RhCoCu4Al6 (P2/m)

This crystal was built from RuCoCu4Al6 (Pm; itself made from Al2Cu by substitution) by replacing Ru by Rh.

We optimised the atoms and lattice with plane-wave PBEsol in VASP, keeping the symmetry. For comparison we relaxed it with the machine-learned potential SevenNet-l3i5.

Computing times, on virtual CPUs of a shared server
Method | k-points | One run
PBEsol (VASP) | 5×7×7 | 2.3 min on 6 CPUs
SevenNet-l3i5 | n/a | 1.3 s on 1 CPU
One run is the wall time to compute the 12-atom cell from scratch, at fixed geometry with those k-points, plus any analysis of its bands, orbitals and charges, which differs between methods.

A machine-learned potential finds that this structure, once disturbed, distorts and gains at least 73 meV per atom. The density of states is a broadened average over interpolated bands, and can be 20% or more from the value at the Fermi level itself. The properties listed below are for a state with no moment on Co.

Formation energy (eV/atom): PBEsol gives −0.295, SevenNet-l3i5 gives −0.339
Volume per atom (Å³): PBEsol gives 13.45, SevenNet-l3i5 gives 13.71
Density of states within 0.4 eV of E_F (states/eV per atom): PBEsol gives 0.34

It has no band gap in PBEsol.

At 0 K, SevenNet-l3i5 finds it unstable, with imaginary vibration at the zone centre (down to 58i cm⁻¹).

data_RhCoCu4Al6
_symmetry_space_group_name_H-M 'P2/m'
_symmetry_Int_Tables_number 10
_cell_length_a 4.888
_cell_length_b 4.703
_cell_length_c 7.024
_cell_angle_alpha 90
_cell_angle_beta 91.31
_cell_angle_gamma 90
loop_
_atom_site_label
_atom_site_fract_x
_atom_site_fract_y
_atom_site_fract_z
Al1 0.7981 0 0.1289
Al2 0.5 0.5 0
Al3 0.1888 0.5 0.6468
Al4 0.5 0 0.5
Co1 0 0.5 0
Cu1 0.2742 0.249 0.2411
Rh1 0 0 0.5